Computed properties of Ni3AuCu2Sn2 (Pm)

The starting structure is that of Cu3Sn (P6_3/mmc), with 1/2 of the Cu replaced by Ni and 1/6 of the Cu replaced by Au in one ordered arrangement.

The geometry is from PBEsol (VASP, 500 eV cutoff) under symmetry constraints. Values from the machine-learned potential PET-OMat-S follow a separate relaxation.

Computing times, on virtual CPUs of a shared server
Method | k-points | One run
PBEsol (VASP) | 8×9×8 | 2.7 min on 6 CPUs
r2SCAN (VASP) | 8×9×8 | 2.9 min on 16 CPUs
PET-OMat-S | n/a | under 1 s on 1 CPU
One run is the wall time to compute the 8-atom cell from scratch, at fixed geometry with those k-points, plus any analysis of its bands, orbitals and charges, which differs between methods.

The density of states is a broadened average over interpolated bands, and can be 20% or more from the value at the Fermi level itself. The properties listed below are for a state with no moment on Ni.

The crystal is monoclinic (Pm). Its primitive cell in extended XYZ format, in Å:
8
Lattice="0 2.905 4.7964 4.3142 0 0 0 2.4499 -4.7961" pbc="T T T"
Ni 2.157 2.877 3.131
Ni 0 2.513 -3.107
Ni 2.157 1.435 0.754
Cu 0 4.003 -0.784
Cu 0 1.147 -0.685
Sn 2.157 2.591 -1.633
Sn 0 2.654 1.642
Au 2.157 4.2 0.682

At 0 K, PET-OMat-S finds no imaginary vibration in a supercell of 64 atoms.

Method | Formation energy (eV/atom) | Volume per atom (Å³) | Bulk modulus (GPa) | Density of states at E_F (states/eV per atom)
PBEsol | −0.111 | 13.85 | n/a | 0.52
PET-OMat-S | −0.073 | 14.42 | 135 | n/a

It has no band gap in PBEsol, and the states at the Fermi level are mainly Ni d.